Monoclinic Ga2BP3 from first principles

The starting structure is that of GaP (F-43m), with 1/3 of the Ga replaced by B in one ordered arrangement.

How was it computed?
The geometry is from PBE (VASP, 520 eV cutoff) under symmetry constraints. Single-point runs followed with the hybrid HSE06@PBE (GPAW). Values from the machine-learned potential SevenNet-0+D3(BJ) follow a separate relaxation.

Computing times, on virtual CPUs of a shared server
Method | k-points | One run
PBE (VASP) | 4×7×3 | not given
r2SCAN (GPAW) | 4×7×3 | 2.6 min on 6 CPUs
HSE06@PBE (GPAW) | 2×4×2 | 72 s on 2 CPUs
SevenNet-0+D3(BJ) | n/a | under 1 s on 1 CPU
One run is the wall time to compute the 12-atom cell from scratch, at fixed geometry with those k-points, plus any analysis of its bands, orbitals and charges, which differs between methods.

The formation energy's elemental references include orthorhombic P.

Where are the atoms?
The crystal is monoclinic (Pm). Its primitive cell in POSCAR format:
Ga2BP3
1.0
-6.4061 0 -0.0627
0 -3.6411 0
0.0887 0 8.9946
B P Ga
2 6 4
Direct
0.013 0 0.0012
0.322 0 0.3284
0.5005 0.5 0.7573
0.0078 0 0.7756
0.1854 0.5 0.4045
0.3049 0 0.103
0.6281 0 0.3995
0.8684 0.5 0.0636
0.5009 0.5 0.014
0.6709 0 0.6656
0.8306 0.5 0.3207
0.1675 0.5 0.6664

Ga has 4 P at 2.27 to 2.40 Å; B has 4 P at 2.03 to 2.14 Å.

What does the calculation predict?
Property | Method and value
Band gap (eV) | PBE gives 0.74, HSE06@PBE gives 1.48
Formation energy (eV/atom) | PBE gives −0.232, SevenNet-0+D3(BJ) gives −0.266
Volume per atom (Å³) | PBE gives 17.48, SevenNet-0+D3(BJ) gives 16.76
Bulk modulus (GPa) | SevenNet-0+D3(BJ) gives 92
Harmonic-mean electron mass (m_e) | PBE gives 0.309
Harmonic-mean hole mass (m_e) | PBE gives 0.24

In PBE the gap is indirect; the valence edge is mainly P p; the conduction edge is mainly Ga s and P p.

What is known of its stability?
At 0 K, SevenNet-0+D3(BJ) finds no imaginary vibration in a supercell of 48 atoms.